Relaxed structures: SnGe2C

Hydrostatic pressure was applied to SnGe2C. The atoms and the lattice relaxed at each pressure.

SnGe2C (R3m), relaxed in r2SCAN (our DFT code):
{"group": "R3m", "cell": {"a": 3.781, "c": 18.764}, "sites": [["C", "3a", 0, 0, 0.006], ["Ge", "3a", 0, 0, 0.1124], ["Ge", "3a", 0, 0, 0.4955], ["Sn", "3a", 0, 0, 0.6361]]}

SnGe2C (R3m), relaxed in vdW-DF-cx (VASP):
{"group": "R3m", "cell": {"a": 3.801, "c": 18.93}, "sites": [["C", "3a", 0, 0, 0.0052], ["Ge", "3a", 0, 0, 0.1119], ["Ge", "3a", 0, 0, 0.4964], ["Sn", "3a", 0, 0, 0.6365]]}

SnGe2C (R3m), relaxed in BEEF-vdW (VASP):
{"group": "R3m", "cell": {"a": 3.846, "c": 19.092}, "sites": [["C", "3a", 0, 0, 0.0062], ["Ge", "3a", 0, 0, 0.112], ["Ge", "3a", 0, 0, 0.4955], ["Sn", "3a", 0, 0, 0.6364]]}

SnGe2C (R3m), relaxed in r2SCAN+SOC (our DFT code):
{"group": "R3m", "cell": {"a": 3.78, "c": 18.758}, "sites": [["C", "3a", 0, 0, 0.006], ["Ge", "3a", 0, 0, 0.1124], ["Ge", "3a", 0, 0, 0.4955], ["Sn", "3a", 0, 0, 0.6361]]}

SnGe2C (R3m), relaxed in HSE06 (our DFT code):
{"group": "R3m", "cell": {"a": 3.773, "c": 18.745}, "sites": [["C", "3a", 0, 0, 0.9943], ["Ge", "3a", 0, 0, 0.5043], ["Ge", "3a", 0, 0, 0.8878], ["Sn", "3a", 0, 0, 0.3637]]}

SnGe2C (R3m), relaxed in HSEsol (our DFT code):
{"group": "R3m", "cell": {"a": 3.742, "c": 18.605}, "sites": [["C", "3a", 0, 0, 0.0056], ["Ge", "3a", 0, 0, 0.1122], ["Ge", "3a", 0, 0, 0.4959], ["Sn", "3a", 0, 0, 0.6362]]}

SnGe2C (R3m), relaxed in LDA (CP2K):
{"group": "R3m", "cell": {"a": 3.715, "c": 18.45}, "sites": [["C", "3a", 0, 0, 0.9941], ["Ge", "3a", 0, 0, 0.5043], ["Ge", "3a", 0, 0, 0.8873], ["Sn", "3a", 0, 0, 0.3642]]}

SnGe2C (R3m), at 2 GPa, relaxed in r2SCAN (our DFT code):
{"group": "R3m", "cell": {"a": 3.754, "c": 18.641}, "sites": [["C", "3a", 0, 0, 0.9942], ["Ge", "3a", 0, 0, 0.5043], ["Ge", "3a", 0, 0, 0.8875], ["Sn", "3a", 0, 0, 0.364]]}

SnGe2C (R3m), at 2 GPa, relaxed in PBEsol (our DFT code):
{"group": "R3m", "cell": {"a": 3.742, "c": 18.632}, "sites": [["C", "3a", 0, 0, 0.0055], ["Ge", "3a", 0, 0, 0.112], ["Ge", "3a", 0, 0, 0.4962], ["Sn", "3a", 0, 0, 0.6363]]}

SnGe2C (R3m), at 2 GPa, relaxed in vdW-DF-cx (VASP):
{"group": "R3m", "cell": {"a": 3.772, "c": 18.801}, "sites": [["C", "3a", 0, 0, 0.995], ["Ge", "3a", 0, 0, 0.5033], ["Ge", "3a", 0, 0, 0.8881], ["Sn", "3a", 0, 0, 0.3636]]}

SnGe2C (R3m), at 2 GPa, relaxed in BEEF-vdW (VASP):
{"group": "R3m", "cell": {"a": 3.811, "c": 18.939}, "sites": [["C", "3a", 0, 0, 0.0059], ["Ge", "3a", 0, 0, 0.112], ["Ge", "3a", 0, 0, 0.4957], ["Sn", "3a", 0, 0, 0.6363]]}

SnGe2C (R3m), at 2 GPa, relaxed in r2SCAN+SOC (our DFT code):
{"group": "R3m", "cell": {"a": 3.753, "c": 18.636}, "sites": [["C", "3a", 0, 0, 0.9942], ["Ge", "3a", 0, 0, 0.5043], ["Ge", "3a", 0, 0, 0.8875], ["Sn", "3a", 0, 0, 0.364]]}

SnGe2C (R3m), at 2 GPa, relaxed in HSE06 (our DFT code):
{"group": "R3m", "cell": {"a": 3.747, "c": 18.629}, "sites": [["C", "3a", 0, 0, 0.9945], ["Ge", "3a", 0, 0, 0.504], ["Ge", "3a", 0, 0, 0.8878], ["Sn", "3a", 0, 0, 0.3637]]}

SnGe2C (R3m), at 2 GPa, relaxed in HSEsol (our DFT code):
{"group": "R3m", "cell": {"a": 3.718, "c": 18.497}, "sites": [["C", "3a", 0, 0, 0.9946], ["Ge", "3a", 0, 0, 0.5039], ["Ge", "3a", 0, 0, 0.8878], ["Sn", "3a", 0, 0, 0.3638]]}

SnGe2C (R3m), at 2 GPa, relaxed in LDA (CP2K):
{"group": "R3m", "cell": {"a": 3.69, "c": 18.34}, "sites": [["C", "3a", 0, 0, 0.0057], ["Ge", "3a", 0, 0, 0.1127], ["Ge", "3a", 0, 0, 0.4959], ["Sn", "3a", 0, 0, 0.6357]]}

SnGe2C (R3m), at 4 GPa, relaxed in r2SCAN (our DFT code):
{"group": "R3m", "cell": {"a": 3.73, "c": 18.531}, "sites": [["C", "3a", 0, 0, 0.9944], ["Ge", "3a", 0, 0, 0.5041], ["Ge", "3a", 0, 0, 0.8875], ["Sn", "3a", 0, 0, 0.364]]}

SnGe2C (R3m), at 4 GPa, relaxed in PBEsol (our DFT code):
{"group": "R3m", "cell": {"a": 3.717, "c": 18.523}, "sites": [["C", "3a", 0, 0, 0.0053], ["Ge", "3a", 0, 0, 0.112], ["Ge", "3a", 0, 0, 0.4965], ["Sn", "3a", 0, 0, 0.6363]]}

SnGe2C (R3m), at 4 GPa, relaxed in vdW-DF-cx (VASP):
{"group": "R3m", "cell": {"a": 3.746, "c": 18.686}, "sites": [["C", "3a", 0, 0, 0.0048], ["Ge", "3a", 0, 0, 0.1119], ["Ge", "3a", 0, 0, 0.4969], ["Sn", "3a", 0, 0, 0.6363]]}

SnGe2C (R3m), at 4 GPa, relaxed in BEEF-vdW (VASP):
{"group": "R3m", "cell": {"a": 3.782, "c": 18.804}, "sites": [["C", "3a", 0, 0, 0.9943], ["Ge", "3a", 0, 0, 0.504], ["Ge", "3a", 0, 0, 0.8879], ["Sn", "3a", 0, 0, 0.3638]]}

SnGe2C (R3m), at 4 GPa, relaxed in r2SCAN+SOC (our DFT code):
{"group": "R3m", "cell": {"a": 3.729, "c": 18.525}, "sites": [["C", "3a", 0, 0, 0.0056], ["Ge", "3a", 0, 0, 0.1125], ["Ge", "3a", 0, 0, 0.4959], ["Sn", "3a", 0, 0, 0.636]]}

SnGe2C (R3m), at 4 GPa, relaxed in HSE06 (our DFT code):
{"group": "R3m", "cell": {"a": 3.723, "c": 18.524}, "sites": [["C", "3a", 0, 0, 0.0054], ["Ge", "3a", 0, 0, 0.1122], ["Ge", "3a", 0, 0, 0.4962], ["Sn", "3a", 0, 0, 0.6363]]}

SnGe2C (R3m), at 4 GPa, relaxed in HSEsol (our DFT code):
{"group": "R3m", "cell": {"a": 3.696, "c": 18.399}, "sites": [["C", "3a", 0, 0, 0.0053], ["Ge", "3a", 0, 0, 0.1122], ["Ge", "3a", 0, 0, 0.4963], ["Sn", "3a", 0, 0, 0.6362]]}

SnGe2C (R3m), at 4 GPa, relaxed in LDA (CP2K):
{"group": "R3m", "cell": {"a": 3.666, "c": 18.238}, "sites": [["C", "3a", 0, 0, 0.0055], ["Ge", "3a", 0, 0, 0.1127], ["Ge", "3a", 0, 0, 0.4961], ["Sn", "3a", 0, 0, 0.6357]]}

SnGe2C (R3m), at 6 GPa, relaxed in r2SCAN (our DFT code):
{"group": "R3m", "cell": {"a": 3.707, "c": 18.431}, "sites": [["C", "3a", 0, 0, 0.9946], ["Ge", "3a", 0, 0, 0.5039], ["Ge", "3a", 0, 0, 0.8875], ["Sn", "3a", 0, 0, 0.364]]}

SnGe2C (R3m), at 6 GPa, relaxed in PBEsol (our DFT code):
{"group": "R3m", "cell": {"a": 3.693, "c": 18.424}, "sites": [["C", "3a", 0, 0, 0.0051], ["Ge", "3a", 0, 0, 0.112], ["Ge", "3a", 0, 0, 0.4967], ["Sn", "3a", 0, 0, 0.6362]]}

SnGe2C (R3m), at 6 GPa, relaxed in vdW-DF-cx (VASP):
{"group": "R3m", "cell": {"a": 3.721, "c": 18.583}, "sites": [["C", "3a", 0, 0, 0.9953], ["Ge", "3a", 0, 0, 0.5029], ["Ge", "3a", 0, 0, 0.8881], ["Sn", "3a", 0, 0, 0.3637]]}

SnGe2C (R3m), at 6 GPa, relaxed in BEEF-vdW (VASP):
{"group": "R3m", "cell": {"a": 3.755, "c": 18.682}, "sites": [["C", "3a", 0, 0, 0.0055], ["Ge", "3a", 0, 0, 0.1121], ["Ge", "3a", 0, 0, 0.4962], ["Sn", "3a", 0, 0, 0.6362]]}

SnGe2C (R3m), at 6 GPa, relaxed in r2SCAN+SOC (our DFT code):
{"group": "R3m", "cell": {"a": 3.707, "c": 18.425}, "sites": [["C", "3a", 0, 0, 0.0054], ["Ge", "3a", 0, 0, 0.1125], ["Ge", "3a", 0, 0, 0.4961], ["Sn", "3a", 0, 0, 0.6359]]}

SnGe2C (R3m), at 6 GPa, relaxed in HSE06 (our DFT code):
{"group": "R3m", "cell": {"a": 3.701, "c": 18.428}, "sites": [["C", "3a", 0, 0, 0.0052], ["Ge", "3a", 0, 0, 0.1122], ["Ge", "3a", 0, 0, 0.4964], ["Sn", "3a", 0, 0, 0.6362]]}

SnGe2C (R3m), at 6 GPa, relaxed in HSEsol (our DFT code):
{"group": "R3m", "cell": {"a": 3.675, "c": 18.31}, "sites": [["C", "3a", 0, 0, 0.9949], ["Ge", "3a", 0, 0, 0.5035], ["Ge", "3a", 0, 0, 0.8878], ["Sn", "3a", 0, 0, 0.3639]]}

SnGe2C (R3m), at 6 GPa, relaxed in LDA (CP2K):
{"group": "R3m", "cell": {"a": 3.645, "c": 18.146}, "sites": [["C", "3a", 0, 0, 0.0053], ["Ge", "3a", 0, 0, 0.1127], ["Ge", "3a", 0, 0, 0.4964], ["Sn", "3a", 0, 0, 0.6356]]}
